Computed properties of PdPt3Ge4 (Pm)

This crystal was derived from PtSi (Pnma) by replacing Si by Ge, then replacing 25% of the Pt by Pd in an ordered pattern.

Method
The geometry is from PBEsol (GPAW, 500 eV cutoff) under symmetry constraints. Values from the machine-learned potential SevenNet-l3i5 follow a separate relaxation.

Computing times, on virtual CPUs of a shared server
Method | k-points | One run
PBEsol (GPAW) | 6×10×6 | 2.2 min on 4 CPUs
r2SCAN+rVV10 (VASP) | 6×10×6 | not given
SevenNet-l3i5 | n/a | under 1 s on 1 CPU
One run is the wall time to compute the 8-atom cell from scratch, at fixed geometry with those k-points, plus any analysis of its bands, orbitals and charges, which differs between methods.

The density of states is a broadened average over interpolated bands, and can be 20% or more from the value at the Fermi level itself.

Structure
The crystal is monoclinic (Pm). Its primitive cell in fractional coordinates:
a, b, c = 5.728, 3.673, 6.12 Å; α, β, γ = 90°, 90.07°, 90°
Ge 0.6841 0.25 0.086
Ge 0.313 0.75 0.9128
Ge 0.1861 0.25 0.4138
Ge 0.8162 0.75 0.5868
Pd 0.5031 0.25 0.6911
Pt 0.4981 0.75 0.3115
Pt 0.002 0.25 0.8071
Pt 0.9974 0.75 0.191

Stability
At 0 K, SevenNet-l3i5 finds no imaginary vibration in a supercell of 64 atoms. Its PBEsol energy of mixing from PtGe and PdGe in the Pnma structure is −8 meV/atom.

Properties
Method | Formation energy (eV/atom) | Volume per atom (Å³) | Bulk modulus (GPa) | Density of states within 0.4 eV of E_F (states/eV per atom)
PBEsol | −0.524 | 16.09 | n/a | 0.27
SevenNet-l3i5 | −0.487 | 16.88 | 129 | n/a

It has no band gap in PBEsol.